Relaxed structures: Hf2ZrSe2Te4

One point defect at a time was put into Hf2ZrSe2Te4: Se-on-Zr antisite; Te vacancy (site 2 of 4). The perfect cell has 36 atoms. Its lattice was held, and the atoms relaxed.

A neutral Se-on-Zr antisite in Hf2ZrSe2Te4 (P3m1), 36-atom cell, relaxed in r2SCAN+D3(BJ):
{"group": "P3m1", "cell": {"a": 7.817, "c": 19.759}, "sites": [["Hf", "1a", 0, 0, 0.3425], ["Hf", "1a", 0, 0, 0.6667], ["Hf", "3d", 0.0001, 0.5001, 0.667], ["Hf", "3d", 0.001, 0.5005, 0.3424], ["Se", "1a", 0, 0, 0.0259], ["Se", "1b", "1/3", "2/3", 0.4157], ["Se", "1c", "2/3", "1/3", 0.9128], ["Se", "3d", 0.1635, 0.3269, 0.9164], ["Se", "3d", 0.3338, 0.1669, 0.4153], ["Te", "1b", "1/3", "2/3", 0.0785], ["Te", "1b", "1/3", "2/3", 0.7569], ["Te", "1c", "2/3", "1/3", 0.2508], ["Te", "1c", "2/3", "1/3", 0.5773], ["Te", "3d", 0.1668, 0.3335, 0.251], ["Te", "3d", 0.1668, 0.3336, 0.5772], ["Te", "3d", 0.3329, 0.1664, 0.7563], ["Te", "3d", 0.3527, 0.1763, 0.0843], ["Zr", "3d", 0.0112, 0.5056, 0.9811]]}

A neutral Se-on-Zr antisite in Hf2ZrSe2Te4 (P3m1), 36-atom cell, relaxed in rVV10:
{"group": "P3m1", "cell": {"a": 7.875, "c": 19.841}, "sites": [["Hf", "1a", 0, 0, 0.3425], ["Hf", "1a", 0, 0, 0.6664], ["Hf", "3d", 0.0001, 0.5001, 0.6667], ["Hf", "3d", 0.0013, 0.5007, 0.3425], ["Se", "1a", 0, 0, 0.0272], ["Se", "1b", "1/3", "2/3", 0.4175], ["Se", "1c", "2/3", "1/3", 0.9112], ["Se", "3d", 0.1636, 0.3272, 0.9148], ["Se", "3d", 0.3338, 0.1669, 0.4169], ["Te", "1b", "1/3", "2/3", 0.08], ["Te", "1b", "1/3", "2/3", 0.7584], ["Te", "1c", "2/3", "1/3", 0.2495], ["Te", "1c", "2/3", "1/3", 0.5753], ["Te", "3d", 0.1668, 0.3336, 0.2494], ["Te", "3d", 0.1668, 0.3336, 0.5752], ["Te", "3d", 0.3328, 0.1664, 0.7577], ["Te", "3d", 0.3573, 0.1786, 0.0864], ["Zr", "3d", 0.0108, 0.5054, 0.9811]]}

A neutral Te vacancy (site 2 of 4) in Hf2ZrSe2Te4 (P3m1), 36-atom cell, relaxed in r2SCAN+D3(BJ):
{"group": "P3m1", "cell": {"a": 7.817, "c": 19.759}, "sites": [["Hf", "1b", "1/3", "2/3", 0.343], ["Hf", "1b", "1/3", "2/3", 0.6674], ["Hf", "3d", 0.3299, 0.165, 0.6683], ["Hf", "3d", 0.3332, 0.1666, 0.3425], ["Se", "1a", 0, 0, 0.9157], ["Se", "1c", "2/3", "1/3", 0.4156], ["Se", "3d", 0.1663, 0.3326, 0.416], ["Se", "3d", 0.5001, 0.0001, 0.9155], ["Te", "1a", 0, 0, 0.251], ["Te", "1c", "2/3", "1/3", 0.0831], ["Te", "1c", "2/3", "1/3", 0.7554], ["Te", "3d", 0.0004, 0.5002, 0.2513], ["Te", "3d", 0.1666, 0.3332, 0.7566], ["Te", "3d", 0.1667, 0.3335, 0.083], ["Te", "3d", 0.5012, 0.0025, 0.5779], ["Zr", "1b", "1/3", "2/3", 0.9899], ["Zr", "3d", 0.3332, 0.1666, 0.99]]}

A neutral Te vacancy (site 2 of 4) in Hf2ZrSe2Te4 (P3m1), 36-atom cell, relaxed in rVV10:
{"group": "P3m1", "cell": {"a": 7.875, "c": 19.841}, "sites": [["Hf", "1b", "1/3", "2/3", 0.3436], ["Hf", "1b", "1/3", "2/3", 0.6662], ["Hf", "3d", 0.3326, 0.1663, 0.6681], ["Hf", "3d", 0.3331, 0.1666, 0.343], ["Se", "1a", 0, 0, 0.9141], ["Se", "1c", "2/3", "1/3", 0.4176], ["Se", "3d", 0.1663, 0.3325, 0.418], ["Se", "3d", 0.5001, 0.0002, 0.9139], ["Te", "1a", 0, 0, 0.2497], ["Te", "1c", "2/3", "1/3", 0.0846], ["Te", "1c", "2/3", "1/3", 0.7567], ["Te", "3d", 0.0004, 0.5002, 0.2501], ["Te", "3d", 0.1663, 0.3325, 0.7575], ["Te", "3d", 0.1668, 0.3336, 0.0846], ["Te", "3d", 0.5013, 0.0026, 0.5758], ["Zr", "1b", "1/3", "2/3", 0.9897], ["Zr", "3d", 0.3331, 0.1666, 0.9899]]}
